Crystal record: Ga2TeSe (P-6m2)

The starting structure is that of GaSe (P-6m2), with half of the Se replaced by Te in one ordered arrangement.

PBE+D3(BJ): plane-wave DFT (VASP), gave the structure
PBE0@PBE: hybrid DFT (GPAW), at the PBE+D3(BJ) geometry
PET-MAD-S 1.6+D3(BJ): machine-learned potential, relaxed for itself

Computing times, on virtual CPUs of a shared Intel Xeon (Granite Rapids) server
Method | k-points | One run
PBE+D3(BJ) (VASP) | 7×7×2 | not given
r2SCAN+D3(BJ) (our DFT code) | 7×7×2 | 29 s on 1 CPU
PBE0@PBE (GPAW) | 4×4×1 | not given
PET-MAD-S 1.6+D3(BJ) | n/a | under 1 s on 1 CPU
One run is the wall time to compute the 8-atom cell from scratch, at fixed geometry with those k-points, plus any analysis of its bands, orbitals and charges, which differs between methods.

Spin-orbit coupling is left out of the properties listed below, though the crystal holds Te.

data_Ga2TeSe
_symmetry_space_group_name_H-M 'P-6m2'
_symmetry_Int_Tables_number 187
_cell_length_a 3.937
_cell_length_b 3.937
_cell_length_c 16.112
_cell_angle_alpha 90
_cell_angle_beta 90
_cell_angle_gamma 120
loop_
_atom_site_label
_atom_site_fract_x
_atom_site_fract_y
_atom_site_fract_z
Ga1 0 0 0.0761
Ga2 0.6667 0.3333 0.4246
Se1 0.6667 0.3333 0.1445
Te1 0.3333 0.6667 0.3411

At 0 K, PBE+D3(BJ) finds no imaginary vibration at the zone centre.

Band gap (eV): PBE+D3(BJ) gives 0.11, PBE0@PBE gives 1.35
Formation energy (eV/atom): PBE+D3(BJ) gives −0.406, PET-MAD-S 1.6+D3(BJ) gives −0.538
Volume per atom (Å³): PBE+D3(BJ) gives 27.03, PET-MAD-S 1.6+D3(BJ) gives 27.25
Bulk modulus (GPa): PBE+D3(BJ) gives 30, PET-MAD-S 1.6+D3(BJ) gives 26

The PBE+D3(BJ) gap is so narrow that the bands may be crossed or inverted. G0W0@PBE in the program VASP has no result, as it needs a gap in the underlying bands, and they have none.